Relaxed structures: As2S3

In As2S3, a fraction x of the As atoms was replaced by P. Every composition used one cell of 20 atoms with 8 of these sites, and the atoms and the lattice relaxed.

As3PS6 (P21), relaxed in rVV10 (our DFT code):
{"group": "P2_1", "cell": {"a": 4.294, "b": 9.611, "c": 11.511, "beta": 90.01}, "sites": [["As", "2a", 0.1196, 0.8134, 0.4868], ["As", "2a", 0.1307, 0.824, 0.7683], ["As", "2a", 0.3622, 0.1846, 0.0084], ["P", "2a", 0.3943, 0.1854, 0.73], ["S", "2a", 0.1787, 0.2062, 0.3699], ["S", "2a", 0.2214, 0.3971, 0.0897], ["S", "2a", 0.2411, 0.3784, 0.653], ["S", "2a", 0.2769, 0.6173, 0.8529], ["S", "2a", 0.2903, 0.6067, 0.4013], ["S", "2a", 0.325, 0.787, 0.1366]]}

As3PS6 (P21), relaxed in r2SCAN+D3(BJ)-ATM (our DFT code):
{"group": "P2_1", "cell": {"a": 4.348, "b": 9.673, "c": 11.264, "beta": 90.06}, "sites": [["As", "2a", 0.1304, 0.8129, 0.0106], ["As", "2a", 0.3761, 0.1783, 0.768], ["As", "2a", 0.3855, 0.1894, 0.4847], ["P", "2a", 0.102, 0.8128, 0.7303], ["S", "2a", 0.1666, 0.2131, 0.1349], ["S", "2a", 0.2107, 0.3888, 0.3995], ["S", "2a", 0.221, 0.3779, 0.8522], ["S", "2a", 0.262, 0.6259, 0.6528], ["S", "2a", 0.2797, 0.608, 0.0917], ["S", "2a", 0.3306, 0.7931, 0.3707]]}

AsPS3 (Pc), relaxed in rVV10 (our DFT code):
{"group": "Pc", "cell": {"a": 4.341, "b": 9.598, "c": 12.061, "beta": 110.61}, "sites": [["As", "2a", 0.3908, 0.422, 0.511], ["As", "2a", 0.8833, 0.0661, 0.7658], ["P", "2a", 0.1, 0.4535, 0.2325], ["P", "2a", 0.6201, 0.0641, 0.4846], ["S", "2a", 0.0339, 0.0401, 0.1182], ["S", "2a", 0.1769, 0.3505, 0.6552], ["S", "2a", 0.3848, 0.1286, 0.9073], ["S", "2a", 0.6541, 0.3775, 0.1027], ["S", "2a", 0.797, 0.1422, 0.3501], ["S", "2a", 0.959, 0.454, 0.8726]]}

AsPS3 (Pc), relaxed in r2SCAN+D3(BJ)-ATM (our DFT code):
{"group": "Pc", "cell": {"a": 4.374, "b": 9.662, "c": 11.876, "beta": 111.06}, "sites": [["As", "2a", 0.3828, 0.4235, 0.511], ["As", "2a", 0.8936, 0.0634, 0.7677], ["P", "2a", 0.0911, 0.4559, 0.2303], ["P", "2a", 0.6263, 0.0615, 0.4849], ["S", "2a", 0.0302, 0.0405, 0.1197], ["S", "2a", 0.1729, 0.3542, 0.6528], ["S", "2a", 0.3853, 0.1251, 0.9066], ["S", "2a", 0.649, 0.3825, 0.102], ["S", "2a", 0.8044, 0.1374, 0.3523], ["S", "2a", 0.9643, 0.4549, 0.8727]]}

AsPS3 (Pc), relaxed in LDA (CP2K) (doubtful: it relaxed to a cell whose proportions differ from the given one's by over 8%):
{"group": "Pc", "cell": {"a": 3.982, "b": 9.156, "c": 11.772, "beta": 109.28}, "sites": [["As", "2a", 0.3984, 0.4194, 0.5075], ["As", "2a", 0.8687, 0.0654, 0.7628], ["P", "2a", 0.1058, 0.4565, 0.2347], ["P", "2a", 0.6216, 0.0665, 0.4872], ["S", "2a", 0.056, 0.0462, 0.1184], ["S", "2a", 0.1623, 0.3399, 0.6534], ["S", "2a", 0.3945, 0.1333, 0.9061], ["S", "2a", 0.6411, 0.3729, 0.1046], ["S", "2a", 0.812, 0.1518, 0.3512], ["S", "2a", 0.9397, 0.4474, 0.874]]}

AsP7S12 (P1), relaxed in rVV10 (our DFT code) (doubtful: two programs disagree under rVV10):
20
Lattice="4.3846 -0.0061 -0.0005 -0.0146 9.6031 0.0027 -4.2467 0.0103 10.9921" pbc="T T T"
P 1.625 7.881 0.149
S 2.406 6.059 1.033
S -0.463 2.802 1.363
S 0.226 8.571 1.648
P -0.552 6.721 2.498
P 2.769 1.877 2.968
S 2.01 3.732 3.837
S 2.662 7.624 4.073
S -0.177 1.232 4.437
P 0.615 3.039 5.343
As -0.408 6.449 5.616
S 0.384 8.394 6.587
S -2.581 2.017 6.867
S -1.939 5.803 7.248
P -2.593 7.713 8.052
P 0.637 2.925 8.472
S -0.125 1.067 9.332
S 0.563 6.849 9.641
S -2.306 3.567 9.938
P -1.519 1.752 10.84

AsP7S12 (P1), relaxed in r2SCAN+D3(BJ)-ATM (our DFT code):
20
Lattice="4.3979 -0.0001 0.0016 -0.0016 9.6589 -0.0042 -4.2543 -0.0033 10.83" pbc="T T T"
P 1.605 7.909 0.137
S 2.402 6.133 1.018
S -0.469 2.824 1.351
S 0.21 8.592 1.589
P -0.575 6.785 2.434
P 2.819 1.92 2.947
S 2.047 3.727 3.816
S 2.694 7.669 4.009
S -0.145 1.272 4.364
P 0.655 3.033 5.272
As -0.437 6.503 5.522
S 0.362 8.394 6.483
S -2.591 2.009 6.772
S -1.951 5.861 7.1
P -2.63 7.722 7.903
P 0.684 2.906 8.369
S -0.086 1.095 9.229
S 0.586 6.879 9.486
S -2.279 3.546 9.784
P -1.48 1.778 10.686

P2S3 (P21/c), relaxed in r2SCAN+D3(BJ)-ATM (our DFT code):
{"group": "P2_1/c", "cell": {"a": 4.409, "b": 9.664, "c": 11.573, "beta": 111.8}, "sites": [["P", "4e", 0.1124, 0.697, 0.2291], ["P", "4e", 0.3972, 0.6835, 0.5158], ["S", "4e", 0.0024, 0.2114, 0.6237], ["S", "4e", 0.2127, 0.6146, 0.6515], ["S", "4e", 0.3418, 0.1322, 0.4034]]}

P2S3 (P21/c), relaxed in LDA (CP2K):
{"group": "P2_1/c", "cell": {"a": 4.062, "b": 9.153, "c": 11.47, "beta": 110.19}, "sites": [["P", "4e", 0.1236, 0.6985, 0.2327], ["P", "4e", 0.3981, 0.6802, 0.5115], ["S", "4e", 0.0281, 0.2039, 0.6236], ["S", "4e", 0.2037, 0.6003, 0.6504], ["S", "4e", 0.3494, 0.1237, 0.4023]]}
